Monoclinic ZrW2O8 from first principles

This crystal was derived from ZrMo2O8 (C2/m) by replacing Mo by W.

VASP relaxed the cell in PBEsol, with PBE PAW potentials (O, Zr_sv, W_sv), a 520 eV cutoff, Gaussian smearing of 0.02 eV. That geometry also served for G0W0@r2SCAN (VASP). A copy was also relaxed with the machine-learned potential PET-OMat-S.

Computing times, on virtual CPUs of a shared AMD EPYC server
Method | k-points | One run
PBEsol (VASP) | 5×5×5 | not given
rSCAN (VASP) | 5×5×5 | not given
HSE06 (Quantum ESPRESSO) | 3×3×3 | 12 min on 16 CPUs
HSEsol (VASP) | 3×3×3 | not given
G0W0@r2SCAN (VASP) | 3×3×2 | not given
evGW0@r2SCAN (VASP) | 2×2×2 | not given
G0W0+BSE (VASP) | 5×5×4 | not given
PET-OMat-S | n/a | under 1 s on 1 CPU
One run is the wall time to compute the 11-atom cell from scratch, at fixed geometry with those k-points, plus any analysis of its bands, orbitals and charges, which differs between methods. The time of a method with +BSE in its name includes its semilocal bands and screening, but not the run whose gap it borrows.

The cell's proportions changed by 24% as it relaxed. Relaxed with PBEsol (Quantum ESPRESSO) in place of PBEsol (VASP), this cell has proportions that differ by 3%, so its geometry is uncertain. The G0W0@r2SCAN gap is rough, as its basis and k-mesh aren't fully converged. Spin-orbit coupling is left out of the properties listed below, though the crystal holds W. Optical values are for the mean permittivity over polarisations, from direct transitions, broadened by 0.1 eV or more, and lack excitons, local fields and phonons. They have a k-mesh of their own (8×8×8), which can leave them a few per cent off. For G0W0@r2SCAN they come from the transitions of PBEsol, all moved by the difference between the direct gaps, which can jump by a few tenths of an eV where that gap changes its k-point or its bands. The onset of absorption is not the band gap. In tests on known crystals, it was typically 23% too low in PBEsol and 8% too low in r2SCAN.

data_ZrW2O8
_symmetry_space_group_name_H-M 'C2/m'
_symmetry_Int_Tables_number 12
_cell_length_a 9.674
_cell_length_b 6.029
_cell_length_c 6.518
_cell_angle_alpha 90
_cell_angle_beta 100.66
_cell_angle_gamma 90
loop_
_atom_site_label
_atom_site_fract_x
_atom_site_fract_y
_atom_site_fract_z
O1 0.4278 0.2566 0.1779
O2 0.1948 0 0.2002
O3 0.3888 0 0.5711
Zr1 0 0 0
W1 0.3821 0 0.2942

At 0 K, PBEsol finds no imaginary vibration at the zone centre.

Property | PBEsol | G0W0@r2SCAN | PET-OMat-S
Band gap (eV) | 2.94 | 4.84 | n/a
Formation energy (eV/atom) | −2.514 | n/a | n/a
Volume per atom (Å³) | 16.98 | n/a | 18.38
Onset of strong absorption (10 per μm), in eV | 3.48 | 5.29 | n/a

In PBEsol the gap is indirect; the valence edge is mainly O p; the conduction edge is mainly W d and Zr d. In Quantum ESPRESSO, PBEsol gives a volume per atom of 16.55 Å³. The self-consistent evGW0@r2SCAN in the program VASP gives a band gap of 5.16 eV. OFR2 in the program VASP has no result, as it relaxes the crystal to another structure. Excitons were added by the Bethe-Salpeter equation (G0W0+BSE, in VASP), on PBEsol bands moved rigidly to the gap of G0W0@r2SCAN. In tests, such excitons' binding energies lay up to 35% above those of published calculations. The ions are held still. In a polar crystal their screening weakens the real binding, at times severalfold if it is well under 1 eV. The equation's k-mesh and limited bands can put its refractive index 5% off, or 10% near the absorption edge. Too narrow a borrowed gap puts the excitons too low by as much, and an index too high. In G0W0+BSE, the lowest direct exciton's binding energy is 0.78 eV, the lowest bright exciton's energy is 4.30 eV and the mean refractive index at 589 nm is 2.04. The binding energy counts from the smallest direct gap, and that exciton is dark or weak.

A sample of this composition has been made, with a cell that fits P213 (Weck et al., 2017).